Relaxed structures: LaYV2O6

Shear strain was applied to LaYV2O6 between [001] and [100]. The strain is the decrease of the right angle between them, in hundredths of a radian. Indices refer to the conventional cell of the ordered crystal (Pmn21). Only the atoms relaxed in the strained cells.

LaYV2O6 (Pmn21), +1.5% shear strain between [001] and [100], spin-polarized, relaxed in PBEsol (VASP):
{"group": "Pc", "cell": {"a": 5.356, "b": 5.556, "c": 9.277, "beta": 124.4}, "sites": [["La", "2a", 0.0091, 0.295, 0.0006], ["O", "2a", 0.0112, 0.0317, 0.7959], ["O", "2a", 0.1087, 0.4473, 0.3022], ["O", "2a", 0.4195, 0.0342, 0.2047], ["O", "2a", 0.5056, 0.447, 0.6982], ["O", "2a", 0.5751, 0.2164, 0.9993], ["O", "2a", 0.8911, 0.2712, 0.5008], ["V", "2a", 0.2495, 0.2517, 0.749], ["V", "2a", 0.7507, 0.2523, 0.2507], ["Y", "2a", 0.4796, 0.1869, 0.4985]]}

LaYV2O6 (Pmn21), +3% shear strain between [001] and [100], spin-polarized, relaxed in PBEsol (VASP):
{"group": "Pc", "cell": {"a": 5.357, "b": 5.556, "c": 9.211, "beta": 123.82}, "sites": [["La", "2a", 0.0096, 0.2948, 0.0013], ["O", "2a", 0.0119, 0.0303, 0.7963], ["O", "2a", 0.1084, 0.4476, 0.3025], ["O", "2a", 0.4196, 0.0353, 0.205], ["O", "2a", 0.5062, 0.4471, 0.6984], ["O", "2a", 0.5746, 0.2163, 0.9985], ["O", "2a", 0.8917, 0.2712, 0.5015], ["V", "2a", 0.2495, 0.2514, 0.7488], ["V", "2a", 0.7504, 0.2527, 0.2506], ["Y", "2a", 0.4781, 0.187, 0.4971]]}

LaYV2O6 (Pmn21), +4.5% shear strain between [001] and [100], spin-polarized, relaxed in PBEsol (VASP):
{"group": "Pc", "cell": {"a": 5.357, "b": 5.556, "c": 9.146, "beta": 123.24}, "sites": [["La", "2a", 0.0102, 0.2945, 0.002], ["O", "2a", 0.0126, 0.0288, 0.7966], ["O", "2a", 0.1081, 0.4479, 0.3027], ["O", "2a", 0.4198, 0.0363, 0.2052], ["O", "2a", 0.5068, 0.4473, 0.6986], ["O", "2a", 0.5741, 0.2161, 0.9978], ["O", "2a", 0.8923, 0.2712, 0.5023], ["V", "2a", 0.2495, 0.2511, 0.7486], ["V", "2a", 0.75, 0.2531, 0.2505], ["Y", "2a", 0.4767, 0.1872, 0.4957]]}
